Crystal record: Au2ScGaSe4 (P-3m1)

This crystal was modelled from Cu2InGaO4 (P-3m1; itself made from CuInO2 by substitution) by replacing In by Sc, then replacing Cu by Au, then replacing O by Se.

We optimised the atoms and lattice with plane-wave PBE in our DFT code, keeping the symmetry. For comparison we relaxed it with the machine-learned potential SevenNet-0 and r2SCAN+D3(BJ) (our DFT code).

Computing times, on virtual CPUs of a shared Intel Xeon (Granite Rapids) server
Method | k-points | One run
PBE (our DFT code) | 7×7×2 | 44 s on 1 CPU
r2SCAN+D3(BJ) (our DFT code) | 7×7×2 | 19 s on 1 CPU
SevenNet-0 | n/a | under 1 s on 1 CPU
One run is the wall time to compute the 8-atom cell from scratch, at fixed geometry with those k-points, plus any analysis of its bands, orbitals and charges, which differs between methods.

The crystal is trigonal (P-3m1). Its primitive cell in JSON:
{"lattice_angstrom": [[1.9705, -3.413, 0.0], [1.9705, 3.413, 0.0], [0.0, 0.0, 15.318]], "species": ["Se", "Se", "Se", "Se", "Au", "Au", "Ga", "Sc"], "fractional": [[0.6667, 0.3333, 0.0955], [0.3333, 0.6667, 0.5881], [0.6667, 0.3333, 0.4119], [0.3333, 0.6667, 0.9045], [0.3333, 0.6667, 0.7456], [0.6667, 0.3333, 0.2544], [0.0, 0.0, 0.5], [0.0, 0.0, 0.0]]}

At 0 K, PBE finds no imaginary vibration at the zone centre, though local-orbital PBE in the program CP2K finds a vibration that is very soft or unstable.

Property | Method and value
Band gap (eV) | PBE gives 0.00, r2SCAN+D3(BJ) gives 0.40
Formation energy (eV/atom) | PBE gives −0.658, SevenNet-0 gives −0.712, r2SCAN+D3(BJ) gives −0.750
Volume per atom (Å³) | PBE gives 25.76, SevenNet-0 gives 26.22, r2SCAN+D3(BJ) gives 24.33
Bulk modulus (GPa) | PBE gives 51, SevenNet-0 gives 53, r2SCAN+D3(BJ) gives 63

It has no band gap in PBE.